Relaxed structures: NaNCO

In NaNCO, every Na atom was replaced by Li, K or Ag. Each began in the structure of NaNCO, and the atoms and the lattice relaxed within its symmetry.

AgNCO (R3m), relaxed in PBEsol (VASP):
{"group": "R3m", "cell": {"a": 3.644, "c": 15.208}, "sites": [["Ag", "3a", 0, 0, 0.4797], ["C", "3a", 0, 0, 0.0036], ["N", "3a", 0, 0, 0.0831], ["O", "3a", 0, 0, 0.9237]]}
